Computed properties of Pb2Si3CGe4 (R3m)

Pb2Si3CGe4 was modelled from Sn2Si3CGe4 (R3m; itself made from SiGe by substitution) by replacing Sn by Pb.

Method
PBEsol: plane-wave DFT (VASP), gave the structure
PET-MAD-S 1.6: machine-learned potential, relaxed for itself

Computing times, on virtual CPUs of a shared server
Method | k-points | One run
PBEsol (VASP) | 9×9×9 | 2.7 min on 8 CPUs
r2SCAN (VASP) | 9×9×9 | 5.7 min on 4 CPUs
PET-MAD-S 1.6 | n/a | under 1 s on 1 CPU
One run is the wall time to compute the 10-atom cell from scratch, at fixed geometry with those k-points, plus any analysis of its bands, orbitals and charges, which differs between methods.

A machine-learned potential finds that this structure, once disturbed, distorts and gains at least 120 meV per atom. The density of states is a broadened average over interpolated bands, and can be 20% or more from the value at the Fermi level itself. The formation energy's elemental references include diamond-cubic C.

Properties
Formation energy (eV/atom): PBEsol gives 0.484, PET-MAD-S 1.6 gives 0.491
Volume per atom (Å³): PBEsol gives 22.36, PET-MAD-S 1.6 gives 22.78
Bulk modulus (GPa): PET-MAD-S 1.6 gives 62
Density of states at E_F (states/eV per atom): PBEsol gives 0.23

It has no band gap in PBEsol.

Stability
At 0 K, PET-MAD-S 1.6 finds it unstable, with imaginary vibration in a supercell of 40 atoms (down to 160i cm⁻¹). In PBEsol it is unstable against its elements.

Structure
data_Pb2Si3CGe4
_symmetry_space_group_name_H-M 'R3m'
_symmetry_Int_Tables_number 160
_cell_length_a 3.927
_cell_length_b 3.927
_cell_length_c 50.206
_cell_angle_alpha 90
_cell_angle_beta 90
_cell_angle_gamma 120
loop_
_atom_site_label
_atom_site_fract_x
_atom_site_fract_y
_atom_site_fract_z
C1 0 0 0.4481
Si1 0 0 0.6002
Si2 0 0 0.7897
Si3 0 0 0.4104
Ge1 0 0 0.6474
Ge2 0 0 0.2512
Ge3 0 0 0.8372
Ge4 0 0 0.0615
Pb1 0 0 0.0074
Pb2 0 0 0.1969